Monoclinic InSc3Al2N6 from first principles

This crystal was built from InGa3Al2N6 (Cm; itself made from GaN by substitution) by replacing Ga by Sc.

Method
The geometry is from PBE (420 eV cutoff) under symmetry constraints. Single-point runs followed with the hybrid HSEsol and r2SCAN. Values from the machine-learned potential PET-OMat-S+D3(BJ) follow a separate relaxation.

Computing times, on virtual CPUs of a shared Intel Xeon (Granite Rapids) server
Method | k-points | One run
PBE | 8×8×3 | 3 min on 1 CPU
r2SCAN | 8×8×3 | 1.9 min on 1 CPU
HSEsol | 4×4×2 | 4.5 min on 2 CPUs
PET-OMat-S+D3(BJ) | n/a | under 1 s on 1 CPU
One run is the wall time to compute the 12-atom cell from scratch, at fixed geometry with those k-points, plus any analysis of its bands, orbitals and charges, which differs between methods.

Structure
The crystal is monoclinic (Cm). Its primitive cell in fractional coordinates:
a, b, c = 3.408, 6.262, 7.91 Å; α, β, γ = 100.87°, 90°, 105.79°
N 0.8682 0.7365 0.827
N 0.2425 0.4851 0.1102
N 0.5048 0.0096 0.1347
N 0.9113 0.8225 0.3929
N 0.1745 0.349 0.4889
N 0.5705 0.141 0.776
Al 0.4476 0.8953 0.8949
Al 0.3856 0.7712 0.2641
Sc 0.7244 0.4489 0.9551
Sc 0.0971 0.1942 0.228
Sc 0.0435 0.087 0.6229
In 0.7799 0.5597 0.5553

Sc has 4 N at 2.07 to 2.17 Å; Al has 4 N at 1.89 to 1.98 Å; In has 4 N at 2.13 to 2.23 Å.

Properties
Band gap (eV): PBE gives 2.42, HSEsol gives 3.45, r2SCAN gives 2.83
Formation energy (eV/atom): PBE gives −1.216, PET-OMat-S+D3(BJ) gives −1.384
Volume per atom (Å³): PBE gives 13.28, PET-OMat-S+D3(BJ) gives 12.98
Bulk modulus (GPa): PET-OMat-S+D3(BJ) gives 149
Harmonic-mean electron mass (m_e): PBE gives 0.348

In PBE the gap is nearly direct; the valence edge is mainly N p.

Stability
At 0 K, PET-OMat-S+D3(BJ) finds no imaginary vibration at the zone centre.